NiSnO3 (R-3)

The starting structure is Materials Project mp-754654.

Method
VASP relaxed the atoms and the lattice in PBE+U, with PBE PAW potentials (O, Ni_pv, Sn_d), a 520 eV cutoff, Gaussian smearing of 0.05 eV, U = 6.2 eV on Ni d and 5×5×5 k-points along the computed cell's own vectors. r2SCAN was run once at that geometry, with no U, from the same starting spins. The spins are collinear and spin–orbit coupling is left out, so no moment has an orbital part. An atom's moment is the part within a sphere round it, so the atoms' moments needn't add up to the cell's. In a test, such moments on V to Ni lay typically 0.2 to 0.4 μB from measured ordered moments. In a test, a search of spin orders like the one below ended with antiparallel spins for three in four known antiferromagnets, and with parallel ones for seven in eight ferromagnets.

Computing times, on virtual CPUs of a shared server
Method | k-points | Work | Runs | Total CPU time
PBE+U (VASP) | 5×5×5 | 1 cell of 20 atoms, relaxed | 6 | 85 min
r2SCAN (VASP) | 5×5×5 | 1 cell of 20 atoms, fixed geometry | 1 | 48 min
A total includes any relaxation, mostly from another method's geometry, and further runs for band edges, spin states, other properties or references, whose cells and meshes can differ.

The PBE+U formation energy is against the pure elements, each relaxed by the same method but with no U on Ni. It includes the fitted corrections of Wang et al. (2021) that the Materials Project uses: −0.687 eV for each O and −2.541 eV for each Ni. In a test on known compounds, such values lay typically 0.05 eV per atom from measured enthalpies, and over 0.18 in one case of ten. It doesn't show whether the crystal is stable against other compounds.

Structure
The crystal is trigonal (R-3). Its 20-atom cell in extended XYZ format, in Å:
20
Lattice="2.6572 -4.6025 0 -5.3145 0 0 -2.6572 1.5342 -9.437" pbc="T T T"
O -4.51 -1.377 -3.53
O -1.867 -3.217 -3.53
O -1.063 -1.526 -1.188
O -1.594 -0.009 -3.53
O -3.447 -2.919 -1.188
O -3.462 -0.158 -1.188
O -1.853 -2.911 -8.249
O -1.867 -0.149 -8.249
O -3.72 -3.06 -5.907
O -4.252 -1.543 -8.249
O -3.447 0.149 -5.907
O -0.805 -1.692 -5.907
Ni 0 -3.068 -4.438
Ni 0 -3.068 -0.28
Ni -5.314 0 -9.157
Ni -5.314 0 -4.999
Sn 0 -3.068 -7.369
Sn -2.657 -1.534 -6.787
Sn -2.657 -1.534 -2.65
Sn -5.314 0 -2.068

Spin moments in μB, in the same order of atoms:
PBE+U: 0.05 0.05 −0.05 0.05 −0.05 −0.05 −0.05 −0.05 0.05 −0.05 0.05 0.05 1.79 −1.79 −1.79 1.79 −0.01 0.01 0.01 −0.01
r2SCAN: 0.08 0.08 −0.08 0.08 −0.08 −0.08 −0.08 −0.08 0.08 −0.08 0.08 0.08 1.69 −1.69 −1.69 1.69 −0.01 0.01 0.01 −0.01

Results
Property | Method and value
Net spin moment of the 20-atom cell | PBE+U gives 0.00 μB, r2SCAN gives 0.00 μB
Formation energy | PBE+U gives −1.731 eV/atom
Volume | PBE+U gives 11.54 Å³ per atom

In PBE+U the state given has antiparallel spins that cancel, and a gap at the computed k-points. Its spins started with sizes of 3 μB on Ni. The cell was doubled to hold this order. The crystal was first relaxed from a start with parallel spins, and two other patterns of signs were then tried at that geometry. The lower lay 2 meV per atom of Ni below the first state, so it was relaxed in its turn and is the one given. The first had parallel spins, with a net moment of 8.00 μB for this cell. So small a difference leaves the true order open. The relaxation kept the symmetry of the atoms and their starting spins. Any distortions of under 0.02 Å were then averaged out.